Orthorhombic CuCoCl3 from first principles

CuCoCl3 was derived from AgCoCl3 (Cmc21) by replacing Ag by Cu.

r2SCAN+D3(BJ): meta-GGA DFT (VASP), gave the structure
HSE06+D3(BJ): hybrid DFT (VASP), at the r2SCAN+D3(BJ) geometry
rev-vdW-DF2: plane-wave DFT (VASP), relaxed for itself

Computing times, on virtual CPUs of a shared Intel Xeon server
Method | k-points | One run
r2SCAN+D3(BJ) (VASP) | 8×5×8 | not given
rev-vdW-DF2 (VASP) | 8×5×8 | not given
HSE06+D3(BJ) (VASP) | 4×3×4 | not given
PBEsol+DMFT (w2dynamics) | 10×6×10 | 12 min on 16 CPUs
One run is the wall time to compute the 10-atom cell from scratch, at fixed geometry with those k-points, plus any analysis of its bands, orbitals and charges, which differs between methods. DMFT's k-points and times are for primitive cells, which can have fewer atoms, and one run covers its bands and all the iterations of its loop.

A machine-learned potential finds that this structure, once disturbed, distorts and gains at least 21 meV per atom. The density of states is a broadened average over interpolated bands, and can be 20% or more from the value at the Fermi level itself. The spins were started parallel, and another order may lie lower.

Property | Method and value
Band gap (eV) | r2SCAN+D3(BJ) gives 0.41, HSE06+D3(BJ) gives 2.27, rev-vdW-DF2 gives 0.00
Formation energy (eV/atom) | r2SCAN+D3(BJ) gives −0.797, rev-vdW-DF2 gives −0.580
Spin moment per atom (μB) | r2SCAN+D3(BJ) gives 0.60, HSE06+D3(BJ) gives 0.60, rev-vdW-DF2 gives 0.60
Volume per atom (Å³) | r2SCAN+D3(BJ) gives 20.95, rev-vdW-DF2 gives 20.90
Density of states at E_F (states/eV per atom) | rev-vdW-DF2 gives 0.29

In r2SCAN+D3(BJ) the valence edge is mainly Cu d and Cl p; the conduction edge is mainly Co d. Dynamical mean-field theory (PBEsol+DMFT in w2dynamics; U = 8.1 eV and J = 0.88 eV on Co d; a static U of 4 eV on Cl p) describes the paramagnet at 600 K. Such results depend on U and J, and a gap is typically 0.6 eV off. The paramagnet is an insulator, whose gap is set by a wide band with few states. It has a gap of about 2.9 eV and unscreened d moments of up to 2.9 μB.

data_CuCoCl3
_symmetry_space_group_name_H-M 'Cmc21'
_symmetry_Int_Tables_number 36
_cell_length_a 3.583
_cell_length_b 19.567
_cell_length_c 5.975
_cell_angle_alpha 90
_cell_angle_beta 90
_cell_angle_gamma 90
loop_
_atom_site_label
_atom_site_fract_x
_atom_site_fract_y
_atom_site_fract_z
Cl1 0 0.0509 0.3532
Cl2 0 0.7128 0.297
Cl3 0 0.3828 0.3483
Co1 0 0.6102 0.4744
Cu1 0 0.1841 0.9797